Relaxed structures: ScZrCo4

In ScZrCo4, one Co atom in 16 was replaced by Mn or Pd. All runs used one cell of 24 atoms, in which the atoms and the lattice relaxed.

Pd substituting for Co in ScZrCo4 (F-43m), 1 in 16, spin-polarized, relaxed in PBEsol (Quantum ESPRESSO) (doubtful):
{"group": "R3m", "cell": {"a": 9.607, "c": 11.992}, "sites": [["Co", "9b", 0.0004, 0.5002, 0.6245], ["Co", "9b", 0.0844, 0.1688, 0.7979], ["Co", "9b", 0.1675, 0.0838, 0.4516], ["Co", "18c", 0.0835, 0.4164, 0.7922], ["Pd", "3a", 0, 0, 0.6243], ["Sc", "3a", 0, 0, 0.2465], ["Sc", "9b", 0.1679, 0.3357, 0.5827], ["Zr", "3a", 0, 0, 0.002], ["Zr", "9b", 0.004, 0.502, 0.0013]]}
